Crystal record: Ag3In4Sn (P4mm)

Ag3In4Sn was built from Cu3In4Sn (Cmm2; itself made from In by substitution) by replacing Cu by Ni, then replacing Ni by Ag.

How was it computed?
We optimised the atoms and lattice with plane-wave r2SCAN in VASP, keeping the symmetry. For comparison we relaxed it with PBEsol (VASP) and the machine-learned potential MACE-MPA-0.

Computing times, on virtual CPUs of a shared Intel Xeon server
Method | k-points | One run
r2SCAN (VASP) | 11×11×3 | not given
r2SCAN (GPAW) | 11×11×3 | 3.9 min on 8 CPUs
PBEsol (VASP) | 11×11×3 | not given
TPSS (VASP) | 11×11×3 | not given
MACE-MPA-0 | n/a | under 1 s on 1 CPU
One run is the wall time to compute the 8-atom cell from scratch, at fixed geometry with those k-points, plus any analysis of its bands, orbitals and charges, which differs between methods.

The density of states is a broadened average over interpolated bands, and can be 20% or more from the value at the Fermi level itself.

What does the calculation predict?
Method | Formation energy (eV/atom) | Volume per atom (Å³) | Density of states at E_F (states/eV per atom)
r2SCAN | 0.042 | 22.14 | 0.33
PBEsol | 0.006 | 21.39 | 0.34
MACE-MPA-0 | 0.009 | 23.04 | n/a

It has no band gap in r2SCAN. With 15×15×4 k-points in place of 11×11×3, r2SCAN gives a density of states at E_F of 0.38 states/eV per atom.

What is known of its stability?
At 0 K, MACE-MPA-0 finds a vibration that is very soft or unstable. In r2SCAN it is unstable against its elements.

Where are the atoms?
The crystal is tetragonal, P4mm (No. 99), with a = 3.160 Å, c = 17.734 Å. Its sites are Ag 1b (1/2, 1/2, 0.3940), 1b (1/2, 1/2, 0.6255), 1b (1/2, 1/2, 0.8576); In 1a (0, 0, 0.9743), 1b (1/2, 1/2, 0.1234), 1a (0, 0, 0.5096), 1a (0, 0, 0.7420); Sn 1a (0, 0, 0.2736).